Relaxed structures: HfZr2N3

Films of HfZr2N3 with (110) faces were cut to different thicknesses. Each has the bulk's composition, and bare surfaces. Indices refer to the conventional cell of the ordered crystal (I4/mmm). On the cubic axes of the simpler crystal in which Zr and Hf aren't told apart, (110) is of the type {100}. The in-plane lattice was held at the bulk's, and all atoms relaxed.

The (110) surface of HfZr2N3 (I4/mmm), 4.5 Å film, relaxed in PBEsol (VASP):
12
Lattice="7.1687 -0.0002 0 -1.4339 4.3016 0 0 0 15.2671" pbc="T T F"
N 2.096 0.699 6.431
N 3.638 3.603 6.431
Hf 0 0 6.582
Zr 4.262 1.421 6.586
N -0.717 2.151 6.563
Zr 1.473 2.881 6.586
N 0 0 8.704
Zr 2.19 0.73 8.681
Hf -0.717 2.151 8.685
Zr 3.545 3.572 8.681
N 4.355 1.452 8.836
N 1.379 2.85 8.836

The (110) surface of HfZr2N3 (I4/mmm), 6.8 Å film, relaxed in PBEsol (VASP):
18
Lattice="7.1687 -0.0002 0 -1.4339 4.3016 0 0 0 17.5343" pbc="T T F"
N 2.106 0.702 6.4
N 3.628 3.599 6.4
N -0.717 2.151 6.463
Hf 0 0 6.649
Zr 4.294 1.431 6.622
Zr 1.441 2.87 6.622
N 0 0 8.767
Zr 2.188 0.729 8.767
N 4.346 1.449 8.767
Hf -0.717 2.151 8.767
N 1.389 2.853 8.767
Zr 3.547 3.572 8.767
Hf 0 0 10.885
Zr 4.294 1.431 10.912
Zr 1.441 2.87 10.912
N 2.106 0.702 11.135
N -0.717 2.151 11.071
N 3.628 3.599 11.135

The (110) surface of HfZr2N3 (I4/mmm), 9.1 Å film, relaxed in PBEsol (VASP):
24
Lattice="7.1687 -0.0002 0 -1.4339 4.3016 0 0 0 19.8014" pbc="T T F"
N 2.109 0.703 6.427
N 3.625 3.598 6.427
N -0.717 2.151 6.51
Hf 0 0 6.636
Zr 4.286 1.429 6.597
Zr 1.448 2.873 6.597
N 0 0 8.738
Zr 2.185 0.728 8.774
N 4.348 1.449 8.75
Hf -0.717 2.151 8.807
N 1.387 2.852 8.75
Zr 3.55 3.573 8.774
Hf 0 0 10.995
Zr 4.267 1.422 11.027
Zr 1.468 2.879 11.027
N 2.104 0.701 11.051
N -0.717 2.151 11.063
N 3.631 3.6 11.051
Zr 2.165 0.722 13.205
Hf -0.717 2.151 13.165
Zr 3.569 3.58 13.205
N 0 0 13.291
N 4.342 1.447 13.375
N 1.392 2.854 13.375
